Crystal record: Pb2GeSSe2 (Immm)

Pb2GeSSe2 was derived from Pb2SnSSe2 (Immm; itself made from PbSe by substitution) by replacing Sn by Ge.

Structure relaxed by PBEsol in the program VASP. Also run on that structure: SCAN (VASP). Relaxed separately: the machine-learned potential MACE-MPA-0.

Computing times, on virtual CPUs of a shared server
Method | k-points | One run
PBEsol (VASP) | 6×6×6 | 2.1 min on 1 CPU
SCAN (VASP) | 6×6×6 | 3.8 min on 1 CPU
MACE-MPA-0 | n/a | under 1 s on 1 CPU
One run is the wall time to compute the 6-atom cell from scratch, at fixed geometry with those k-points, plus any analysis of its bands, orbitals and charges, which differs between methods.

A machine-learned potential finds that this structure, once disturbed, distorts and gains at least 33 meV per atom. Spin-orbit coupling is left out of the properties listed below, though the crystal holds Pb. The formation energy's elemental references include the S8 molecule.

The crystal is orthorhombic, Immm (No. 71), with a = 4.104 Å, b = 5.918 Å, c = 12.527 Å. Its sites are S 2d (0, 1/2, 0); Se 4j (1/2, 0, 0.1520); Ge 2a (0, 0, 0); Pb 4i (0, 0, 0.3369). Ge has 2 S at 2.96 and 4 Se at 2.80 Å; Pb has 2 S at 2.90 and 4 Se at 2.96 to 3.09 Å.

Method | Band gap (eV) | Formation energy (eV/atom) | Volume per atom (Å³) | Bulk modulus (GPa)
PBEsol | 0.00 | −0.402 | 25.35 | n/a
MACE-MPA-0 | n/a | −0.416 | 26.92 | 51
SCAN | 0.16 | n/a | n/a | n/a

It has no band gap in PBEsol.

At 0 K, MACE-MPA-0 finds it unstable, with imaginary vibration at the zone centre (down to 132i cm⁻¹).